Relaxed structures: Pb3SnS4

In Pb3SnS4, one Pb atom in 12 (site 2 of 3) was replaced by Li or Sb. All runs used one cell of 32 atoms, in which the atoms and the lattice relaxed.

Pb3SnS4 (P21/m), relaxed in r2SCAN (our DFT code):
{"group": "P2_1/m", "cell": {"a": 7.34, "b": 4.196, "c": 13.958, "beta": 99.35}, "sites": [["Pb", "2e", 0.131, 0.25, 0.1278], ["Pb", "2e", 0.3707, 0.75, 0.3728], ["Pb", "2e", 0.3806, 0.25, 0.8756], ["S", "2e", 0.0143, 0.75, 0.2602], ["S", "2e", 0.2225, 0.25, 0.494], ["S", "2e", 0.2644, 0.75, 0.0053], ["S", "2e", 0.4814, 0.25, 0.2452], ["Sn", "2e", 0.1058, 0.75, 0.62]]}

Pb3SnS4 (P21/m), relaxed in PBEsol (our DFT code):
{"group": "P2_1/m", "cell": {"a": 7.181, "b": 4.139, "c": 13.734, "beta": 100.06}, "sites": [["Pb", "2e", 0.1266, 0.25, 0.1279], ["Pb", "2e", 0.3746, 0.25, 0.8744], ["Pb", "2e", 0.3756, 0.75, 0.377], ["S", "2e", 0.0029, 0.75, 0.2567], ["S", "2e", 0.2345, 0.25, 0.5], ["S", "2e", 0.2527, 0.75, 0.0022], ["S", "2e", 0.4996, 0.25, 0.2517], ["Sn", "2e", 0.1201, 0.75, 0.6231]]}

Pb3SnS4 (P21/m), relaxed in SG4 (VASP):
{"group": "P2_1/m", "cell": {"a": 7.157, "b": 4.126, "c": 13.69, "beta": 100.1}, "sites": [["Pb", "2e", 0.1263, 0.25, 0.1283], ["Pb", "2e", 0.3744, 0.25, 0.8743], ["Pb", "2e", 0.3758, 0.75, 0.3776], ["S", "2e", 0.0011, 0.75, 0.2566], ["S", "2e", 0.2354, 0.25, 0.5008], ["S", "2e", 0.2507, 0.75, 0.0017], ["S", "2e", 0.498, 0.75, 0.7474], ["Sn", "2e", 0.1214, 0.75, 0.6233]]}

Pb3SnS4 (P21/m), relaxed in r2SCAN+rVV10 (our DFT code):
{"group": "P2_1/m", "cell": {"a": 7.26, "b": 4.172, "c": 13.846, "beta": 99.81}, "sites": [["Pb", "2e", 0.1285, 0.25, 0.1275], ["Pb", "2e", 0.375, 0.75, 0.375], ["Pb", "2e", 0.3761, 0.25, 0.8745], ["S", "2e", 0.0088, 0.75, 0.2584], ["S", "2e", 0.2284, 0.25, 0.4969], ["S", "2e", 0.2583, 0.75, 0.0035], ["S", "2e", 0.4908, 0.25, 0.2486], ["Sn", "2e", 0.1122, 0.75, 0.6214]]}

Pb3SnS4 (P21/m), relaxed in HSE06 (our DFT code):
{"group": "P2_1/m", "cell": {"a": 7.364, "b": 4.196, "c": 13.992, "beta": 98.89}, "sites": [["Pb", "2e", 0.1335, 0.25, 0.1285], ["Pb", "2e", 0.3657, 0.75, 0.3711], ["Pb", "2e", 0.3856, 0.25, 0.877], ["S", "2e", 0.0171, 0.75, 0.2612], ["S", "2e", 0.2197, 0.25, 0.4919], ["S", "2e", 0.2676, 0.75, 0.0067], ["S", "2e", 0.4768, 0.25, 0.2431], ["Sn", "2e", 0.1025, 0.75, 0.6191]]}

Pb3SnS4 (P21/m), relaxed in rev-vdW-DF2 (CP2K):
{"group": "P2_1/m", "cell": {"a": 7.361, "b": 4.246, "c": 14.083, "beta": 100.05}, "sites": [["Pb", "2e", 0.1262, 0.25, 0.1271], ["Pb", "2e", 0.3746, 0.25, 0.8741], ["Pb", "2e", 0.3748, 0.75, 0.3762], ["S", "2e", 0.0021, 0.75, 0.2551], ["S", "2e", 0.238, 0.25, 0.5001], ["S", "2e", 0.2522, 0.75, 0.0015], ["S", "2e", 0.4996, 0.25, 0.2515], ["Sn", "2e", 0.1208, 0.75, 0.623]]}

Li substituting for Pb (site 2 of 3) in Pb3SnS4 (P21/m), 1 in 12, relaxed in r2SCAN (our DFT code):
32
Lattice="0 8.3283 0 7.2134 -4.1641 0.01 -4.8279 0 -13.6077" pbc="T T T"
S 0.658 -1.041 -13.559
S -3.081 1.046 -13.528
S -3.081 5.2 -13.528
Li 2.717 -1.041 -11.902
Pb -0.607 1.037 -11.897
Pb -0.607 5.209 -11.897
Pb -4.209 7.287 -11.887
S 1.816 -2.929 -10.223
S -1.746 -1.041 -10.161
S 1.816 0.847 -10.223
S -1.756 3.123 -10.11
Sn 0.701 -1.041 -8.658
Pb 4.167 -3.099 -8.516
Pb 4.167 1.017 -8.516
Sn 0.492 3.123 -8.479
S 2.937 -1.041 -6.791
S -0.527 1.122 -6.833
S -0.527 5.125 -6.833
S 2.957 3.123 -6.704
Pb -1.81 3.123 -5.151
Sn 1.799 1.059 -5.121
Pb 5.393 3.123 -5.112
Sn 1.799 5.187 -5.121
S 0.646 3.123 -3.471
S 0.652 -1.041 -3.438
S 4.162 1.076 -3.422
S 4.162 5.17 -3.422
Pb -0.577 1.058 -1.69
Pb 2.973 3.123 -1.661
Pb -0.577 5.188 -1.69
Pb 2.979 -1.041 -1.631
S 5.452 3.123 0.005

Li substituting for Pb (site 2 of 3) in Pb3SnS4 (P21/m), 1 in 12, relaxed in PBEsol (our DFT code):
32
Lattice="0 8.2031 0 7.1245 -4.1016 -0.001 -4.7478 0 -13.4437" pbc="T T T"
S 0.686 -1.025 -13.4
S -3.03 1.076 -13.36
S -3.03 5.077 -13.36
Li 2.917 -1.025 -11.812
Pb -0.588 1.026 -11.75
Pb -0.588 5.127 -11.75
Pb 2.968 3.076 -11.718
S 1.785 -2.978 -10.077
S 1.785 0.927 -10.077
S -1.792 3.076 -10.083
S -1.728 -1.025 -10.03
Sn 0.648 -1.025 -8.469
Pb 4.14 -3.05 -8.411
Pb 4.14 1 -8.411
Sn 0.578 3.076 -8.449
S -0.51 1.036 -6.762
S -0.51 5.116 -6.762
S 2.898 -1.025 -6.701
S 2.896 3.076 -6.695
Sn 1.78 1.024 -5.051
Pb -1.773 3.076 -5.086
Sn 1.78 5.128 -5.051
Pb -1.784 7.178 -5.078
S 0.644 -1.025 -3.418
S 4.109 1.021 -3.393
S 0.632 3.076 -3.432
S 4.109 5.131 -3.393
Pb -0.576 1.05 -1.666
Pb -0.576 5.103 -1.666
Pb 2.96 -1.025 -1.603
Pb 2.935 3.076 -1.637
S 5.373 3.076 -0.007

Li substituting for Pb (site 2 of 3) in Pb3SnS4 (P21/m), 1 in 12, relaxed in SG4 (VASP):
32
Lattice="0 8.1767 0 7.1021 -4.0884 -0.0026 -4.7298 0 -13.3996" pbc="T T T"
S 0.69 -1.022 -13.353
S -3.022 1.076 -13.312
S -3.022 5.057 -13.312
Li 2.928 -1.022 -11.753
Pb -0.583 1.021 -11.715
Pb 2.962 3.066 -11.674
Pb -0.583 5.112 -11.715
S -1.803 3.066 -10.058
S 1.781 -2.966 -10.041
S -1.717 -1.022 -9.993
S 1.781 0.921 -10.041
Pb 4.131 -3.039 -8.381
Sn 0.646 -1.022 -8.432
Pb 4.131 0.995 -8.381
Sn 0.584 3.066 -8.434
S 2.883 -1.022 -6.679
S -0.501 1.03 -6.745
S 2.872 3.066 -6.674
S -0.501 5.102 -6.745
Pb -1.765 3.066 -5.074
Pb -1.773 7.155 -5.065
Sn 1.777 1.023 -5.037
Sn 1.777 5.109 -5.037
S 0.641 -1.022 -3.409
S 4.093 1.015 -3.387
S 0.633 3.066 -3.431
S 4.093 5.118 -3.387
Pb -0.573 1.045 -1.669
Pb -0.573 5.088 -1.669
Pb 2.952 -1.022 -1.588
Pb 2.927 3.066 -1.631
S 5.358 3.066 -0.012

Li substituting for Pb (site 2 of 3) in Pb3SnS4 (P21/m), 1 in 12, relaxed in r2SCAN+rVV10 (our DFT code):
32
Lattice="0 8.2702 0 7.1672 -4.1351 0.0059 -4.7893 0 -13.5277" pbc="T T T"
S 0.67 -1.034 -13.484
S -3.065 1.067 -13.439
S -3.065 5.135 -13.439
Li 2.822 -1.034 -11.847
Pb -0.6 1.033 -11.825
Pb 2.981 3.101 -11.791
Pb -0.6 5.169 -11.825
S 1.803 -2.938 -10.156
S 1.803 0.87 -10.156
S -1.738 -1.034 -10.096
S -1.78 3.101 -10.099
Sn 0.679 -1.034 -8.571
Pb 4.15 -3.078 -8.463
Pb 4.15 1.01 -8.463
Sn 0.531 3.101 -8.464
S -0.517 1.085 -6.804
S -0.517 5.118 -6.804
S 2.911 -1.034 -6.745
S 2.92 3.101 -6.698
Sn 1.789 1.041 -5.086
Pb -1.791 3.101 -5.119
Sn 1.789 5.162 -5.086
Pb -1.799 7.236 -5.104
S 0.638 3.101 -3.454
S 0.65 -1.034 -3.433
S 4.13 1.048 -3.408
S 4.13 5.154 -3.408
Pb -0.577 1.056 -1.678
Pb -0.577 5.147 -1.678
Pb 2.97 -1.034 -1.612
Pb 2.95 3.101 -1.642
S 5.413 3.101 0

Li substituting for Pb (site 2 of 3) in Pb3SnS4 (P21/m), 1 in 12, relaxed in HSE06 (our DFT code):
32
Lattice="0 8.3595 0 7.1946 -4.1798 0.018 -4.8304 0 -13.6193" pbc="T T T"
S -3.084 1.012 -13.569
S -3.084 5.258 -13.569
S 0.626 -1.045 -13.534
Pb -0.603 1.02 -11.909
Pb -0.603 5.249 -11.909
Pb -4.194 7.315 -11.913
Li 2.581 -1.045 -11.849
S 1.796 -2.924 -10.241
S -1.742 -1.045 -10.183
S 1.796 0.834 -10.241
S -1.767 3.135 -10.078
Sn 0.698 -1.045 -8.682
Pb 4.156 -3.087 -8.521
Pb 4.156 0.997 -8.521
Sn 0.465 3.135 -8.465
S 2.938 -1.045 -6.809
S -0.544 1.151 -6.847
S -0.544 5.119 -6.847
S 2.931 3.135 -6.649
Pb -1.811 3.135 -5.172
Sn 1.808 1.102 -5.114
Sn 1.808 5.167 -5.114
Pb -1.811 7.315 -5.107
S 0.656 3.135 -3.481
S 0.622 -1.045 -3.383
S 4.144 1.108 -3.435
S 4.144 5.162 -3.435
Pb -0.564 1.041 -1.69
Pb 2.979 3.135 -1.665
Pb -0.564 5.228 -1.69
Pb 2.96 -1.045 -1.635
S 5.453 3.135 0.002

Li substituting for Pb (site 2 of 3) in Pb3SnS4 (P21/m), 1 in 12, relaxed in rev-vdW-DF2 (CP2K):
32
Lattice="0 8.4024 0 7.2909 -4.2012 0.0031 -4.8665 0 -13.7654" pbc="T T T"
S 0.696 -1.05 -13.707
S -3.106 1.109 -13.676
S -3.106 5.193 -13.676
Li 2.939 -1.05 -12.076
Pb -0.61 1.05 -12.032
Pb 3.033 3.151 -12.012
Pb -0.61 5.252 -12.032
S 1.837 -3.037 -10.335
S -1.788 -1.05 -10.281
S 1.837 0.937 -10.335
S -1.833 3.151 -10.315
Sn 0.663 -1.05 -8.673
Sn 0.584 3.151 -8.657
Pb 4.23 -3.126 -8.622
Pb 4.23 1.025 -8.622
S 2.973 -1.05 -6.863
S -0.536 1.07 -6.916
S 2.978 3.151 -6.85
S -0.536 5.232 -6.916
Sn 1.818 1.051 -5.177
Pb -1.817 3.151 -5.197
Sn 1.818 5.251 -5.177
Pb -1.825 7.352 -5.191
S 0.651 -1.05 -3.484
S 4.215 1.047 -3.461
S 0.637 3.151 -3.5
S 4.215 5.254 -3.461
Pb -0.59 1.075 -1.699
Pb 3.003 3.151 -1.679
Pb -0.59 5.227 -1.699
Pb 3.026 -1.05 -1.641
S 5.491 3.151 -0.002

Sb substituting for Pb (site 2 of 3) in Pb3SnS4 (P21/m), 1 in 12, relaxed in r2SCAN (our DFT code):
32
Lattice="0 8.4494 0 7.2897 -4.2247 0.0142 -4.8864 0 -13.7068" pbc="T T T"
Pb -0.65 1.003 -11.982
Pb -0.65 5.334 -11.982
Pb -4.236 7.393 -11.963
Sb 3 -1.056 -11.72
S 1.903 -2.921 -10.363
S 1.903 0.808 -10.363
S -2.11 3.169 -10.394
S -1.87 7.393 -10.328
Pb 4.256 -3.171 -8.48
Sn 0.695 -1.056 -8.459
Pb 4.256 1.058 -8.48
Sn 0.623 3.169 -8.334
S -0.509 1.187 -6.968
S -0.509 5.15 -6.968
S 2.944 -1.056 -6.892
S 2.85 3.169 -6.873
Sn 1.829 1.082 -5.052
Pb -1.818 3.169 -5.105
Pb 5.482 3.169 -5.051
Sn 1.829 5.255 -5.052
S 4.219 1.127 -3.53
S 0.632 3.169 -3.536
S 4.219 5.21 -3.53
S 0.567 7.393 -3.506
Pb 6.69 -3.183 -1.657
Pb 6.69 1.071 -1.657
Pb 3.031 -1.056 -1.646
Pb 3.026 3.169 -1.641
S 5.455 3.169 -0.068
S 5.401 -1.056 -0.011
S 1.826 0.983 -0.023
S 1.826 5.354 -0.023

Sb substituting for Pb (site 2 of 3) in Pb3SnS4 (P21/m), 1 in 12, relaxed in PBEsol (our DFT code):
32
Lattice="0 8.314 0 7.1917 -4.157 0.0044 -4.8029 0 -13.4605" pbc="T T T"
S 0.628 -1.039 -13.439
S -3.038 1.06 -13.426
S -3.038 5.176 -13.426
Pb -0.612 1.029 -11.768
Pb -0.612 5.206 -11.768
Pb 2.996 3.118 -11.739
Sb 2.98 -1.039 -11.638
S 1.861 -2.946 -10.164
S 1.861 0.868 -10.164
S -1.986 3.118 -10.189
S -1.772 -1.039 -10.048
Pb 4.189 -3.113 -8.359
Sn 0.61 -1.039 -8.393
Pb 4.189 1.035 -8.359
Sn 0.617 3.118 -8.278
S -0.498 1.106 -6.823
S 2.859 3.118 -6.756
S -0.498 5.129 -6.823
S 2.92 -1.039 -6.693
Pb 5.385 -1.039 -5.047
Sn 1.799 1.028 -5.021
Pb 5.397 3.118 -5.017
Sn 1.799 5.207 -5.021
S 0.619 -1.039 -3.444
S 4.161 1.052 -3.428
S 0.629 3.118 -3.425
S 4.161 5.184 -3.428
Pb -0.593 1.049 -1.686
Pb 2.979 3.118 -1.657
Pb -0.593 5.186 -1.686
Pb 2.991 -1.039 -1.63
S 5.41 3.118 -0.007

Sb substituting for Pb (site 2 of 3) in Pb3SnS4 (P21/m), 1 in 12, relaxed in SG4 (VASP):
32
Lattice="0 8.2901 0 7.1694 -4.145 0.0048 -4.7889 0 -13.3867" pbc="T T T"
S 0.654 -1.036 -13.343
S -3.045 1.082 -13.327
S -3.045 5.136 -13.327
Pb -0.607 1.031 -11.698
Pb 2.982 3.109 -11.664
Pb -0.607 5.187 -11.698
Sb 2.972 -1.036 -11.609
S 1.847 -2.947 -10.092
S 1.847 0.874 -10.092
S -1.966 3.109 -10.119
S -1.765 -1.036 -9.985
Sn 0.611 -1.036 -8.357
Pb 4.173 -3.101 -8.316
Pb 4.173 1.028 -8.316
Sn 0.613 3.109 -8.271
S -0.493 1.099 -6.778
S -0.493 5.119 -6.778
S 2.905 -1.036 -6.653
S 2.846 3.109 -6.709
Sn 1.789 1.03 -5.006
Pb -1.798 3.109 -5.039
Sn 1.789 5.188 -5.006
Pb -1.787 7.254 -5.017
S 0.625 -1.036 -3.416
S 4.142 1.04 -3.398
S 0.629 3.109 -3.413
S 4.142 5.177 -3.398
Pb -0.592 1.045 -1.689
Pb 2.973 3.109 -1.654
Pb -0.592 5.173 -1.689
Pb 2.981 -1.036 -1.63
S 5.395 3.109 -0.006

Sb substituting for Pb (site 2 of 3) in Pb3SnS4 (P21/m), 1 in 12, relaxed in r2SCAN+rVV10 (our DFT code):
32
Lattice="0 8.4108 0 7.2485 -4.2054 0.0131 -4.8572 0 -13.5529" pbc="T T T"
Pb -0.64 1.023 -11.847
Pb -0.64 5.285 -11.847
Pb -4.23 7.359 -11.827
Sb 2.989 -1.051 -11.632
S -2.073 3.154 -10.275
S 1.892 -2.923 -10.241
S 1.892 0.82 -10.241
S -1.826 -1.051 -10.148
Pb 4.224 -3.158 -8.391
Sn 0.639 -1.051 -8.408
Pb 4.224 1.055 -8.391
Sn 0.619 3.154 -8.284
S -0.496 1.168 -6.886
S -0.496 5.14 -6.886
S 2.927 -1.051 -6.759
S 2.844 3.154 -6.811
Pb 5.428 -1.051 -5.05
Sn 1.812 1.049 -5.023
Pb 5.44 3.154 -5.023
Sn 1.812 5.259 -5.023
S 0.583 -1.051 -3.481
S 4.202 1.108 -3.475
S 0.624 3.154 -3.455
S 4.202 5.201 -3.475
Pb -0.6 1.054 -1.673
Pb -0.6 5.254 -1.673
Pb 3.014 -1.051 -1.632
Pb 2.998 3.154 -1.642
S 5.401 -1.051 -0.002
S 1.811 1 0
S 5.438 3.154 -0.019
S 1.811 5.308 0

Sb substituting for Pb (site 2 of 3) in Pb3SnS4 (P21/m), 1 in 12, relaxed in HSE06 (our DFT code):
32
Lattice="0 8.4332 0 7.3228 -4.2166 -0.0185 -4.8472 0 -13.7193" pbc="T T T"
S 0.517 -1.054 -13.701
Pb -0.597 0.974 -12.027
Pb -0.597 5.351 -12.027
Pb -4.158 7.379 -12.011
Sb 3.054 -1.054 -11.735
S 1.957 -2.893 -10.396
S -1.808 -1.054 -10.379
S 1.957 0.785 -10.396
S -2.127 3.162 -10.358
Sn 0.78 -1.054 -8.517
Pb -2.998 1.071 -8.509
Pb -2.998 5.254 -8.509
Sn 0.64 3.162 -8.342
S 3.039 -1.054 -6.977
S -0.503 1.216 -6.982
S -0.503 5.109 -6.982
S 2.833 3.162 -6.829
Sn 1.874 1.137 -5.078
Pb -1.794 3.162 -5.138
Sn 1.874 5.188 -5.078
Pb -1.776 7.379 -5.048
S 4.251 1.156 -3.559
S 0.681 3.162 -3.587
S 4.251 5.169 -3.559
S 0.504 7.379 -3.423
Pb 3.048 -1.054 -1.662
Pb -0.587 1.005 -1.676
Pb 3.078 3.162 -1.685
Pb -0.587 5.32 -1.676
S 5.5 3.162 -0.121
S 1.841 0.959 -0.033
S 1.841 5.366 -0.033

Sb substituting for Pb (site 2 of 3) in Pb3SnS4 (P21/m), 1 in 12, relaxed in rev-vdW-DF2 (CP2K):
32
Lattice="0 8.5189 0 7.3592 -4.2594 0.0072 -4.9197 0 -13.807" pbc="T T T"
S 0.623 -1.065 -13.787
S -3.104 1.076 -13.781
S -3.104 5.313 -13.781
Pb -0.629 1.052 -12.066
Pb -0.629 5.337 -12.066
Pb 3.063 3.195 -12.047
Sb 3.049 -1.065 -11.933
S -2.046 3.195 -10.464
S 1.908 -3.016 -10.441
S 1.908 0.887 -10.441
S -1.828 -1.065 -10.319
Pb 4.282 -3.192 -8.58
Sn 0.622 -1.065 -8.598
Pb 4.282 1.062 -8.58
Sn 0.627 3.195 -8.475
S -0.527 1.135 -6.999
S -0.527 5.254 -6.999
S 2.998 -1.065 -6.875
S 2.93 3.195 -6.94
Pb 5.511 -1.065 -5.162
Sn 1.841 1.054 -5.143
Pb 5.524 3.195 -5.126
Sn 1.841 5.335 -5.143
S 0.619 -1.065 -3.522
S 4.266 1.082 -3.511
S 0.635 3.195 -3.503
S 4.266 5.307 -3.511
Pb 3.062 -1.065 -1.674
Pb -0.604 1.075 -1.711
Pb 3.047 3.195 -1.694
Pb -0.604 5.314 -1.711
S 5.53 3.195 -0.006
